Crystal record: CrMn2Si6 (C222)

The starting structure is that of VCrSi4 (P2), with V replaced by Mn, and the Cr on one of its sites replaced by Mn.

Method
VASP relaxed the atoms and the lattice in PBE, with PBE PAW potentials (Si, Cr_pv, Mn_pv), a 520 eV cutoff, Gaussian smearing of 0.1 eV and 7×2×7 k-points along the computed cell's own vectors. The spins are collinear and spin–orbit coupling is left out, so no moment has an orbital part. An atom's moment is the part within a sphere round it, so the atoms' moments needn't add up to the cell's. In a test, such moments on V to Ni lay typically 0.2 to 0.4 μB from measured ordered moments. In a test, a search of spin orders like the one below ended with antiparallel spins for three in four known antiferromagnets, and with parallel ones for seven in eight ferromagnets.

Computing times, on virtual CPUs of a shared server
Method | k-points | Work | Runs | Total CPU time
PBE (VASP) | 7×2×7 | 1 cell of 18 atoms, relaxed | 6 | 10 h
A total includes any relaxation, mostly from another method's geometry, and further runs for band edges, spin states, other properties or references, whose cells and meshes can differ.

The PBE formation energy is against the pure elements, each relaxed by the same method, and has no fitted corrections. In a test on known compounds, such values lay typically 0.05 eV per atom from measured enthalpies, and over 0.18 in one case of ten. It doesn't show whether the crystal is stable against other compounds.

Structure
The crystal is orthorhombic (C222). Its 18-atom cell in extended XYZ format, in Å:
18
Lattice="4.3872 0 -0.0125 0 12.7939 0 -2.1975 0 3.7972" pbc="T T T"
Si 2.193 11.723 2.523
Si 2.189 5.339 2.512
Si 1.096 9.6 0.626
Si 1.103 3.19 0.635
Si 3.287 7.459 0.621
Si 3.29 1.07 0.626
Si -0.004 11.723 1.262
Si 0.001 5.339 1.273
Si 1.094 9.6 3.159
Si 1.087 3.19 3.15
Si -1.097 7.459 3.164
Si -1.1 1.07 3.159
Cr 2.194 11.724 -0.006
Cr -1.099 9.599 1.899
Mn -1.099 3.204 1.899
Mn 1.095 7.519 1.892
Mn 1.095 1.011 1.892
Mn 2.194 5.325 -0.006

Spin moments in μB, in the same order of atoms:
PBE: −0.01 −0.01 −0.01 −0.01 −0.01 −0.01 −0.01 −0.01 −0.01 −0.01 −0.01 −0.01 0.03 0.03 1.21 0.91 0.91 1.21

Results
Property | Method and value
Net spin moment of the 18-atom cell | PBE gives 4.00 μB
Formation energy | PBE gives −0.292 eV/atom
Volume | PBE gives 11.82 Å³ per atom

In PBE the state given has parallel spins, and no gap or one of under 0.1 eV. Its spins started with sizes of 3 μB on Cr and 4 μB on Mn. The crystal was first relaxed from a start with parallel spins, and two other patterns of signs were then tried at that geometry. The first state is the one given. The nearest other had antiparallel spins that cancel, and lay 90 meV per atom of Mn above it. An order that wasn't tried may lie lower. The relaxation kept the symmetry of the atoms and their starting spins. Any distortions of under 0.02 Å were then averaged out. The crystal started in the space group P2 and ended in C222.